Relaxed structures: Mg3VO4

In Mg3VO4, one Mg atom in 12 (site 1 of 2) was replaced by Li or Ca. All runs used one cell of 32 atoms, in which the atoms and the lattice relaxed.

Li substituting for Mg (site 1 of 2) in Mg3VO4 (Cmmm), 1 in 12, spin-polarized, relaxed in r2SCAN:
{"group": "Pmmm", "cell": {"a": 5.911, "b": 5.981, "c": 8.474}, "sites": [["Li", "1a", 0, 0, 0], ["Mg", "8A", 0.2477, 0.2474, 0.2469], ["Mg", "1b", 0.5, 0, 0], ["Mg", "1g", 0, 0.5, 0.5], ["Mg", "1h", 0.5, 0.5, 0.5], ["O", "2q", 0, 0, 0.2545], ["O", "2r", 0, 0.5, 0.2518], ["O", "2s", 0.5, 0, 0.2467], ["O", "2t", 0.5, 0.5, 0.2517], ["O", "4y", 0.2557, 0.2521, 0], ["O", "4z", 0.2492, 0.2566, 0.5], ["V", "1c", 0, 0, 0.5], ["V", "1d", 0.5, 0, 0.5], ["V", "1e", 0, 0.5, 0], ["V", "1f", 0.5, 0.5, 0]]}

Li substituting for Mg (site 1 of 2) in Mg3VO4 (Cmmm), 1 in 12, spin-polarized, relaxed in PBEsol:
{"group": "Pmmm", "cell": {"a": 5.858, "b": 5.987, "c": 8.456}, "sites": [["Li", "1a", 0, 0, 0], ["Mg", "8A", 0.2474, 0.2473, 0.2465], ["Mg", "1b", 0.5, 0, 0], ["Mg", "1g", 0, 0.5, 0.5], ["Mg", "1h", 0.5, 0.5, 0.5], ["O", "2q", 0, 0, 0.2556], ["O", "2r", 0, 0.5, 0.2508], ["O", "2s", 0.5, 0, 0.2487], ["O", "2t", 0.5, 0.5, 0.2501], ["O", "4y", 0.2537, 0.2508, 0], ["O", "4z", 0.2499, 0.2556, 0.5], ["V", "1c", 0, 0, 0.5], ["V", "1d", 0.5, 0, 0.5], ["V", "1e", 0, 0.5, 0], ["V", "1f", 0.5, 0.5, 0]]}

Ca substituting for Mg (site 1 of 2) in Mg3VO4 (Cmmm), 1 in 12, spin-polarized, relaxed in r2SCAN:
{"group": "Pmmm", "cell": {"a": 6.01, "b": 6.063, "c": 8.576}, "sites": [["Ca", "1a", 0, 0, 0], ["Mg", "8A", 0.2524, 0.2524, 0.2529], ["Mg", "1b", 0.5, 0, 0], ["Mg", "1g", 0, 0.5, 0.5], ["Mg", "1h", 0.5, 0.5, 0.5], ["O", "2q", 0, 0, 0.2586], ["O", "2r", 0, 0.5, 0.2529], ["O", "2s", 0.5, 0, 0.2474], ["O", "2t", 0.5, 0.5, 0.2556], ["O", "4y", 0.2622, 0.2533, 0], ["O", "4z", 0.2508, 0.2591, 0.5], ["V", "1c", 0, 0, 0.5], ["V", "1d", 0.5, 0, 0.5], ["V", "1e", 0, 0.5, 0], ["V", "1f", 0.5, 0.5, 0]]}

Ca substituting for Mg (site 1 of 2) in Mg3VO4 (Cmmm), 1 in 12, spin-polarized, relaxed in PBEsol:
{"group": "Pmmm", "cell": {"a": 5.959, "b": 6.053, "c": 8.559}, "sites": [["Ca", "1a", 0, 0, 0], ["Mg", "8A", 0.252, 0.252, 0.2526], ["Mg", "1b", 0.5, 0, 0], ["Mg", "1g", 0, 0.5, 0.5], ["Mg", "1h", 0.5, 0.5, 0.5], ["O", "2q", 0, 0, 0.2593], ["O", "2r", 0, 0.5, 0.2521], ["O", "2s", 0.5, 0, 0.2483], ["O", "2t", 0.5, 0.5, 0.254], ["O", "4y", 0.263, 0.2545, 0], ["O", "4z", 0.2506, 0.258, 0.5], ["V", "1c", 0, 0, 0.5], ["V", "1d", 0.5, 0, 0.5], ["V", "1e", 0, 0.5, 0], ["V", "1f", 0.5, 0.5, 0]]}
